Crystal record: Mn3Ni2 (Immm)

Mn3Ni2 was built from Fe3Ni2 (C2/m; itself made from Fe by substitution) by replacing Fe by Mn.

Method
Structure relaxed by PBEsol in our DFT code. Relaxed separately: the hybrid HSE06 (our DFT code) and the machine-learned potential PET-OMat-S.

Computing times, on virtual CPUs of a shared AMD EPYC server
Method | k-points | One run
PBEsol (our DFT code) | 9×9×15 | 2.3 min on 1 CPU
OFR2 (VASP) | 9×9×15 | not given
HSE06 (our DFT code) | 7×7×12 | 60 s on 12 CPUs
PET-OMat-S | n/a | under 1 s on 1 CPU
One run is the wall time to compute the 5-atom cell from scratch, at fixed geometry with those k-points, plus any analysis of its bands, orbitals and charges, which differs between methods.

The formation energy's elemental references include antiferromagnetic fcc Mn. HSE06 tends to make a metal's bands too wide and its moments too large, so a GGA is often nearer to measurement. Bulk Mn3Ni2 was computed with parallel spins. At its relaxed geometry under PBEsol, one antiparallel start ends within 15 meV per magnetic atom, so the true order is left open.

Structure
{"space_group": "Immm (No. 71)", "abc_angstrom": [2.412, 3.919, 11.031], "angles": [90, 90, 90], "sites": [["Mn", "4i", 0, 0, 0.4059], ["Mn", "2a", 0, 0, 0], ["Ni", "4j", 0.5, 0, 0.2083]]}

Properties
Formation energy (eV/atom): PBEsol gives 0.061, PET-OMat-S gives 0.048
Spin moment per atom (μB): PBEsol gives 0.17, HSE06 gives 2.93
Volume per atom (Å³): PBEsol gives 10.43, PET-OMat-S gives 10.97
Bulk modulus (GPa): PBEsol gives 255, PET-OMat-S gives 160

It has no band gap in PBEsol, and the states at the Fermi level are mainly Mn d and Ni d. It has none in HSE06 either. With 13×13×20 k-points in place of 9×9×15, PBEsol gives a spin moment per atom of 0.20 μB. r2SCAN in our DFT code has no result, as its relaxation didn't settle in 14 steps.

Stability
At 0 K, PBEsol finds no imaginary vibration at the zone centre, though HSE06 finds it unstable, with imaginary vibration at the zone centre (down to 231i cm⁻¹). In PBEsol it is unstable against its elements.